Relaxed structures: Co3Cu3Sn2

In Co3Cu3Sn2, every Cu atom was replaced by Ag or Au. Each began in the structure of Co3Cu3Sn2, and the atoms and the lattice relaxed within its symmetry.

Co3Cu3Sn2 (R-3m), spin-polarized, unstable to distortion according to a learned potential, relaxed in PBEsol:
{"group": "R-3m", "cell": {"a": 4.173, "c": 20.864}, "sites": [["Co", "3b", 0, 0, 0.5], ["Co", "6c", 0, 0, 0.1276], ["Cu", "3a", 0, 0, 0], ["Cu", "6c", 0, 0, 0.3741], ["Sn", "6c", 0, 0, 0.247]]}

Co3Ag3Sn2 (R-3m), spin-polarized, unstable to distortion according to a learned potential, relaxed in PBEsol:
{"group": "R-3m", "cell": {"a": 4.351, "c": 22.431}, "sites": [["Ag", "3a", 0, 0, 0], ["Ag", "6c", 0, 0, 0.3792], ["Co", "3b", 0, 0, 0.5], ["Co", "6c", 0, 0, 0.1267], ["Sn", "6c", 0, 0, 0.2367]]}

Co3Au3Sn2 (R-3m), spin-polarized, unstable to distortion according to a learned potential, relaxed in PBEsol:
{"group": "R-3m", "cell": {"a": 4.074, "c": 27.444}, "sites": [["Au", "3a", 0, 0, 0], ["Au", "6c", 0, 0, 0.3834], ["Co", "3b", 0, 0, 0.5], ["Co", "6c", 0, 0, 0.1417], ["Sn", "6c", 0, 0, 0.2329]]}

Co3Au3Sn2 (R-3m), held on the lattice of Co3Cu3Sn2, spin-polarized, relaxed in PBEsol:
{"group": "R-3m", "cell": {"a": 4.173, "c": 20.864}, "sites": [["Au", "3a", 0, 0, 0], ["Au", "6c", 0, 0, 0.381], ["Co", "3b", 0, 0, 0.5], ["Co", "6c", 0, 0, 0.1192], ["Sn", "6c", 0, 0, 0.2319]]}
